Relaxed structures: ScFe8Al3

In ScFe8Al3, one Al atom in 9 (next to 4 Al and 12 Fe) was replaced by Ga or In. All runs used one cell of 36 atoms, in which the atoms and the lattice relaxed.

ScFe8Al3 (P3m1), spin-polarized, relaxed in r2SCAN+rVV10:
{"group": "P3m1", "cell": {"a": 4.845, "c": 7.82}, "sites": [["Al", "1a", 0, 0, 0.6212], ["Al", "1c", "2/3", "1/3", 0.1322], ["Al", "1c", "2/3", "1/3", 0.503], ["Fe", "1b", "1/3", "2/3", 0.0659], ["Fe", "1b", "1/3", "2/3", 0.5667], ["Fe", "3d", 0.1653, 0.3306, 0.32], ["Fe", "3d", 0.5017, 0.0033, 0.8117], ["Sc", "1a", 0, 0, 0.0014]]}

Ga substituting for Al (next to 4 Al and 12 Fe) in ScFe8Al3 (P3m1), 1 in 9, spin-polarized, relaxed in r2SCAN:
{"group": "P31m", "cell": {"a": 8.427, "c": 7.849}, "sites": [["Al", "1a", 0, 0, 0.8701], ["Al", "2b", "1/3", "2/3", 0.4968], ["Al", "2b", "1/3", "2/3", 0.8679], ["Al", "3c", 0, 0.3358, 0.3786], ["Fe", "3c", 0, 0.4988, 0.6796], ["Fe", "3c", 0, 0.6663, 0.4332], ["Fe", "3c", 0, 0.667, 0.9343], ["Fe", "3c", 0, 0.8348, 0.1881], ["Fe", "6d", 0.1657, 0.3341, 0.6803], ["Fe", "6d", 0.1688, 0.6678, 0.1883], ["Ga", "1a", 0, 0, 0.4953], ["Sc", "3c", 0, 0.3339, 0.9985]]}

Ga substituting for Al (next to 4 Al and 12 Fe) in ScFe8Al3 (P3m1), 1 in 9, spin-polarized, relaxed in PBEsol:
{"group": "P31m", "cell": {"a": 8.081, "c": 7.614}, "sites": [["Al", "1a", 0, 0, 0.8668], ["Al", "2b", "1/3", "2/3", 0.4994], ["Al", "2b", "1/3", "2/3", 0.8656], ["Al", "3c", 0, 0.3345, 0.374], ["Fe", "3c", 0, 0.4955, 0.6807], ["Fe", "3c", 0, 0.6663, 0.431], ["Fe", "3c", 0, 0.6671, 0.9342], ["Fe", "3c", 0, 0.8392, 0.189], ["Fe", "6d", 0.1627, 0.3336, 0.6806], ["Fe", "6d", 0.1729, 0.667, 0.1893], ["Ga", "1a", 0, 0, 0.4996], ["Sc", "3c", 0, 0.3335, 0.0003]]}

Ga substituting for Al (next to 4 Al and 12 Fe) in ScFe8Al3 (P3m1), 1 in 9, spin-polarized, relaxed in r2SCAN+rVV10:
{"group": "P31m", "cell": {"a": 8.399, "c": 7.822}, "sites": [["Al", "1a", 0, 0, 0.8698], ["Al", "2b", "1/3", "2/3", 0.497], ["Al", "2b", "1/3", "2/3", 0.8679], ["Al", "3c", 0, 0.3356, 0.3784], ["Fe", "3c", 0, 0.4987, 0.6797], ["Fe", "3c", 0, 0.6664, 0.4332], ["Fe", "3c", 0, 0.6671, 0.9342], ["Fe", "3c", 0, 0.8349, 0.1881], ["Fe", "6d", 0.1656, 0.334, 0.6804], ["Fe", "6d", 0.1689, 0.6677, 0.1883], ["Ga", "1a", 0, 0, 0.4956], ["Sc", "3c", 0, 0.3338, 0.9985]]}

In substituting for Al (next to 4 Al and 12 Fe) in ScFe8Al3 (P3m1), 1 in 9, spin-polarized, relaxed in r2SCAN:
{"group": "P31m", "cell": {"a": 8.459, "c": 7.882}, "sites": [["Al", "1a", 0, 0, 0.8779], ["Al", "2b", "1/3", "2/3", 0.4966], ["Al", "2b", "1/3", "2/3", 0.8685], ["Al", "3c", 0, 0.3406, 0.3776], ["Fe", "3c", 0, 0.4989, 0.6796], ["Fe", "3c", 0, 0.6646, 0.4326], ["Fe", "3c", 0, 0.6661, 0.9342], ["Fe", "3c", 0, 0.8334, 0.184], ["Fe", "6d", 0.1676, 0.3376, 0.682], ["Fe", "6d", 0.1694, 0.6683, 0.188], ["In", "1a", 0, 0, 0.4973], ["Sc", "3c", 0, 0.3347, 0.9983]]}

In substituting for Al (next to 4 Al and 12 Fe) in ScFe8Al3 (P3m1), 1 in 9, spin-polarized, relaxed in PBEsol:
{"group": "P31m", "cell": {"a": 8.112, "c": 7.649}, "sites": [["Al", "1a", 0, 0, 0.8729], ["Al", "2b", "1/3", "2/3", 0.4994], ["Al", "2b", "1/3", "2/3", 0.8667], ["Al", "3c", 0, 0.3384, 0.3728], ["Fe", "3c", 0, 0.4952, 0.6801], ["Fe", "3c", 0, 0.6621, 0.4303], ["Fe", "3c", 0, 0.6665, 0.9344], ["Fe", "3c", 0, 0.8374, 0.1845], ["Fe", "6d", 0.1656, 0.338, 0.683], ["Fe", "6d", 0.1731, 0.667, 0.1891], ["In", "1a", 0, 0, 0.4996], ["Sc", "3c", 0, 0.3344, 0.0002]]}

In substituting for Al (next to 4 Al and 12 Fe) in ScFe8Al3 (P3m1), 1 in 9, spin-polarized, relaxed in r2SCAN+rVV10:
{"group": "P31m", "cell": {"a": 8.431, "c": 7.855}, "sites": [["Al", "1a", 0, 0, 0.8774], ["Al", "2b", "1/3", "2/3", 0.4969], ["Al", "2b", "1/3", "2/3", 0.8685], ["Al", "3c", 0, 0.3403, 0.3773], ["Fe", "3c", 0, 0.4988, 0.6797], ["Fe", "3c", 0, 0.6646, 0.4327], ["Fe", "3c", 0, 0.6661, 0.9341], ["Fe", "3c", 0, 0.8335, 0.1841], ["Fe", "6d", 0.1674, 0.3374, 0.682], ["Fe", "6d", 0.1694, 0.6682, 0.188], ["In", "1a", 0, 0, 0.4974], ["Sc", "3c", 0, 0.3347, 0.9983]]}
